Relaxed structures: TlBi2

One point defect at a time was put into TlBi2: Bi-on-Tl antisite; Bi vacancy. The perfect cell has 36 atoms. Its lattice was held, and the atoms relaxed.

TlBi2 (P6/mmm), relaxed in PBE (VASP):
{"group": "P6/mmm", "cell": {"a": 5.739, "c": 3.439}, "sites": [["Bi", "2d", "1/3", "2/3", 0.5], ["Tl", "1a", 0, 0, 0]]}

A neutral Bi-on-Tl antisite in TlBi2 (P6/mmm), 36-atom cell, relaxed in PBE (VASP):
36
Lattice="0 0 -10.3172 5.7394 -9.9409 0 -11.4787 0 0" pbc="T T T"
Bi -2.869 -8.281 -8.616
Bi 2.88 -8.284 -8.618
Bi -0.002 -6.65 -8.614
Bi -5.737 -6.619 -8.616
Bi -5.746 -3.329 -8.617
Bi 0.003 -3.292 -8.623
Bi -8.618 -1.644 -8.62
Bi -2.856 -1.644 -8.619
Tl -5.736 -9.925 -6.912
Tl -0.001 -9.935 -6.883
Tl -8.601 -4.978 -6.884
Tl -2.875 -4.98 -6.883
Bi -2.849 -8.282 -5.166
Bi 2.855 -8.285 -5.166
Bi -5.74 -6.604 -5.166
Bi 0.001 -6.629 -5.166
Bi -5.744 -3.313 -5.166
Bi 0 -3.312 -5.166
Bi -8.608 -1.668 -5.166
Bi -2.87 -1.666 -5.166
Tl -5.736 -9.925 -3.42
Tl -0.001 -9.935 -3.449
Tl -8.601 -4.978 -3.448
Tl -2.875 -4.98 -3.449
Bi -2.869 -8.281 -1.716
Bi 2.88 -8.284 -1.714
Bi -0.002 -6.65 -1.718
Bi -5.737 -6.619 -1.716
Bi -5.746 -3.329 -1.716
Bi 0.003 -3.292 -1.709
Bi -8.618 -1.644 -1.712
Bi -2.856 -1.644 -1.713
Tl 0.005 -9.924 -0.008
Tl -8.606 -4.959 -0.008
Tl -2.866 -4.956 -0.008
Bi -0.031 -0.139 -0.008

A neutral Bi vacancy in TlBi2 (P6/mmm), 36-atom cell, relaxed in PBE (VASP):
{"group": "P-6m2", "cell": {"a": 11.479, "c": 10.317}, "sites": [["Bi", "1d", "1/3", "2/3", 0.5], ["Bi", "2g", 0, 0, 0.151], ["Bi", "2h", "1/3", "2/3", 0.1707], ["Bi", "3k", 0.3329, 0.1664, 0.5], ["Bi", "3k", 0.5016, 0.0032, 0.5], ["Bi", "6n", 0.0014, 0.5007, 0.1688], ["Bi", "6n", 0.3351, 0.1676, 0.169], ["Tl", "1e", "2/3", "1/3", 0], ["Tl", "2i", "2/3", "1/3", 0.3343], ["Tl", "3j", 0.1681, 0.3362, 0], ["Tl", "6n", 0.1617, 0.3233, 0.3366]]}
